Relaxed structures: CsBeCl3

In CsBeCl3, a fraction x of the Cl atoms was replaced by Br. Every composition used one cell of 10 atoms with 6 of these sites, and the atoms and the lattice relaxed.

CsBeCl3 (Cmc21), relaxed in PBEsol:
{"group": "Cmc2_1", "cell": {"a": 7.068, "b": 14.068, "c": 5.832}, "sites": [["Be", "4a", 0, 0.4281, 0.5811], ["Cl", "4a", 0, 0.4371, 0.944], ["Cl", "8b", 0.2365, 0.3611, 0.4982], ["Cs", "4a", 0, 0.1429, 0.4958]]}

CsBeBrCl2 (Cc), relaxed in PBEsol:
{"group": "Cc", "cell": {"a": 7.359, "b": 14.44, "c": 5.866, "beta": 90.46}, "sites": [["Be", "4a", 0.4867, 0.0695, 0.4167], ["Br", "4a", 0.2475, 0.3705, 0.9992], ["Cl", "4a", 0.2761, 0.1461, 0.5045], ["Cl", "4a", 0.4723, 0.06, 0.0584], ["Cs", "4a", 0.0174, 0.1469, 0.0038]]}

CsBeBr2Cl (Cmc21), relaxed in PBEsol:
{"group": "Cmc2_1", "cell": {"a": 7.51, "b": 14.263, "c": 5.965}, "sites": [["Be", "4a", 0, 0.4325, 0.5876], ["Br", "8b", 0.2403, 0.3599, 0.4968], ["Cl", "4a", 0, 0.4377, 0.9415], ["Cs", "4a", 0, 0.138, 0.4944]]}

Cs2Be2Br5Cl (Cm), relaxed in PBEsol:
{"group": "Cm", "cell": {"a": 14.259, "b": 7.451, "c": 6.091, "beta": 91.2}, "sites": [["Be", "2a", 0.0695, 0.5, 0.0755], ["Be", "2a", 0.4291, 0, 0.5962], ["Br", "2a", 0.0703, 0.5, 0.4507], ["Br", "4b", 0.1403, 0.2566, 0.9906], ["Br", "4b", 0.3578, 0.2423, 0.5015], ["Cl", "2a", 0.4368, 0, 0.9421], ["Cs", "2a", 0.1359, 0, 0.4891], ["Cs", "2a", 0.3622, 0.5, 0.9969]]}
